Monoclinic Cd2AlGa3S8 from first principles

Cd2AlGa3S8 was derived from CdGa2S4 (I-4) by replacing 25% of the Ga by Al in an ordered pattern.

We optimised the atoms and lattice with plane-wave r2SCAN in VASP, keeping the symmetry. We then ran the hybrid HSE06@PBE (GPAW) on the result. For comparison we relaxed it with PBEsol (VASP).

Computing times, on virtual CPUs of a shared server
Method | k-points | One run
r2SCAN (VASP) | 5×5×4 | not given
r2SCAN (GPAW) | 5×5×4 | 14 min on 8 CPUs
PBEsol (VASP) | 5×5×4 | not given
mBJ (VASP) | 5×5×4 | not given
HSE06@PBE (GPAW) | 3×3×2 | 2 min on 4 CPUs
One run is the wall time to compute the 14-atom cell from scratch, at fixed geometry with those k-points, plus any analysis of its bands, orbitals and charges, which differs between methods.

The formation energy's elemental references include the S8 molecule.

Band gap (eV): r2SCAN gives 2.86, HSE06@PBE gives 3.34, PBEsol gives 2.29
Formation energy (eV/atom): r2SCAN gives −0.928, PBEsol gives −0.768
Volume per atom (Å³): r2SCAN gives 22.77, PBEsol gives 22.11
Harmonic-mean electron mass (m_e): r2SCAN gives 0.245, PBEsol gives 0.222

In r2SCAN the gap is direct in this ordered cell; the valence edge is mainly S p; the conduction edge is mainly S s, Cd s and Ga s.

At 0 K, the machine-learned potential SevenNet-0 finds no imaginary vibration in a supercell of 56 atoms.

The crystal is monoclinic (C2). Its primitive cell in extended XYZ format, in Å:
14
Lattice="-2.7992 2.7987 5.0855 2.7992 -2.7987 5.0855 5.5983 5.5975 0" pbc="T T T"
S 1.32 -1.252 3.703
S 1.302 4.323 3.7
S 1.251 1.318 6.475
S 4.074 4.101 1.378
S 1.549 1.481 1.39
S 4.324 4.295 6.464
S 4.279 1.252 3.703
S 4.296 6.872 3.7
Al 2.799 0 2.545
Ga 5.598 2.799 7.626
Ga 5.597 5.599 5.085
Ga 0.002 5.596 5.085
Cd 2.801 -2.794 5.087
Cd 2.797 2.794 5.087